Relaxed structures: Y2Sc4InN7

In Y2Sc4InN7, every In atom was replaced by Al or Ga. Each began in the structure of Y2Sc4InN7, and the atoms and the lattice relaxed within its symmetry.

Y2Sc4GaN7 (I4mm), held on the lattice of Y2Sc4InN7, relaxed in PBEsol (VASP):
{"group": "I4mm", "cell": {"a": 3.271, "c": 32.385}, "sites": [["Ga", "2a", 0, 0, 0.9926], ["N", "2a", 0, 0, 0.0749], ["N", "2a", 0, 0, 0.2128], ["N", "2a", 0, 0, 0.3618], ["N", "2a", 0, 0, 0.4962], ["N", "2a", 0, 0, 0.6453], ["N", "2a", 0, 0, 0.7909], ["N", "2a", 0, 0, 0.9303], ["Sc", "2a", 0, 0, 0.1428], ["Sc", "2a", 0, 0, 0.4284], ["Sc", "2a", 0, 0, 0.7105], ["Sc", "2a", 0, 0, 0.8593], ["Y", "2a", 0, 0, 0.2862], ["Y", "2a", 0, 0, 0.568]]}
